Relaxed structures: SnO2

In SnO2, a fraction x of the Sn atoms was replaced by Ti. Every composition used one cell of 12 atoms with 4 of these sites, and the atoms and the lattice relaxed.

TiSn3O8 (R-3), relaxed in PBE (Quantum ESPRESSO):
{"group": "R-3", "cell": {"a": 7.178, "c": 8.93}, "sites": [["O", "6c", 0, 0, 0.1527], ["O", "18f", 0.0469, 0.7842, 0.6114], ["Sn", "9d", 0, 0.5, 0.5], ["Ti", "3b", 0, 0, 0.5]]}

TiSnO4 (P21/c), unstable to distortion according to a learned potential, relaxed in PBE (Quantum ESPRESSO):
{"group": "P2_1/c", "cell": {"a": 5.039, "b": 5.033, "c": 5.029, "beta": 91.22}, "sites": [["O", "4e", 0.1499, 0.6651, 0.1708], ["O", "4e", 0.3338, 0.1506, 0.1431], ["Sn", "2d", 0.5, 0, 0.5], ["Ti", "2a", 0, 0, 0]]}

Ti3SnO8 (R-3), unstable to distortion according to a learned potential, relaxed in PBE (Quantum ESPRESSO):
{"group": "R-3", "cell": {"a": 7.062, "c": 8.5}, "sites": [["O", "6c", 0, 0, 0.1644], ["O", "18f", 0.0415, 0.2819, 0.6171], ["Sn", "3b", 0, 0, 0.5], ["Ti", "9d", 0, 0.5, 0.5]]}

TiO2 (Pa-3), unstable to distortion according to a learned potential, relaxed in PBE (Quantum ESPRESSO):
{"group": "Pa-3", "cell": {"a": 4.896}, "sites": [["O", "8c", 0.1594, 0.6594, 0.8406], ["Ti", "4a", 0, 0, 0]]}
